Computed properties of MnGa2Al6 (P-62c)

This crystal was derived from MnGa2Al6 (P-62m) by rearranging the Mn and Ga atoms into a pattern of space group P-62c.

We optimised the atoms and lattice with plane-wave r2SCAN in our DFT code, keeping the symmetry. We then ran the hybrid HSE06 (our DFT code) on the result. For comparison we relaxed it with PBEsol (our DFT code).

Computing times, on virtual CPUs of a shared AMD EPYC server
Method | k-points | One run
r2SCAN (our DFT code) | 5×5×5 | 62 s on 1 CPU
r2SCAN (VASP) | 5×5×5 | not given
PBEsol (our DFT code) | 5×5×5 | 37 s on 1 CPU
SCAN (VASP) | 5×5×5 | not given
HISS (our DFT code) | 5×5×5 | 89 s on 6 CPUs
HSE06 (our DFT code) | 5×5×5 | 96 s on 6 CPUs
PBEsol+DMFT (w2dynamics) | 6×6×6 | not given
One run is the wall time to compute the 18-atom cell from scratch, at fixed geometry with those k-points, plus any analysis of its bands, orbitals and charges, which differs between methods. DMFT's k-points and times are for primitive cells, which can have fewer atoms, and one run covers its bands and all the iterations of its loop.

The properties listed below are for a state with no moment on Mn. The formation energy's elemental references include antiferromagnetic fcc Mn. HSE06 tends to make a metal's bands too wide and its moments too large, so a GGA is often nearer to measurement. The density of states is a broadened average over interpolated bands, and can be 20% or more from the value at the Fermi level itself.

Formation energy (eV/atom): r2SCAN gives 0.047, PBEsol gives −0.034
Volume per atom (Å³): r2SCAN gives 15.22, PBEsol gives 15.31
Bulk modulus (GPa): PBEsol gives 96
Density of states within 0.4 eV of E_F (states/eV per atom): r2SCAN gives 0.28, HSE06 gives 0.14, PBEsol gives 0.31

It has no band gap in r2SCAN. It has none in HSE06 either. The machine-learned potential PET-OMat-S disagrees on the bulk modulus, giving 70 GPa. Dynamical mean-field theory (PBEsol+DMFT in w2dynamics; U = 6 eV and J = 0.76 eV on Mn d) describes the paramagnet at 600 K. Such results depend on U and J. The paramagnet is a Fermi liquid. It has a mass enhancement of 1.6 and no large unscreened d moment.

At 0 K, PBEsol finds it unstable, with imaginary vibration at the zone centre (down to 120i cm⁻¹). In r2SCAN another ordering, of space group P-62m, lies 65 meV/atom lower.

The crystal is hexagonal (P-62c). Its primitive cell in fractional coordinates:
a, b, c = 6.291, 7.091, 7.091 Å; α, β, γ = 120°, 90°, 90°
Al 0 0.3817 0
Al 0.5 0.3817 0
Al 0 0.6183 0.6183
Al 0.5 0.6183 0.6183
Al 0 0 0.3817
Al 0.5 0 0.3817
Al 0.25 0.6964 0.9817
Al 0.75 0.7146 0.0183
Al 0.25 0.2854 0.3036
Al 0.75 0.3036 0.2854
Al 0.25 0.0183 0.7146
Al 0.75 0.9817 0.6964
Ga 0 0 0
Ga 0.5 0 0
Ga 0.75 0.3333 0.6667
Ga 0.25 0.6667 0.3333
Mn 0.25 0.3333 0.6667
Mn 0.75 0.6667 0.3333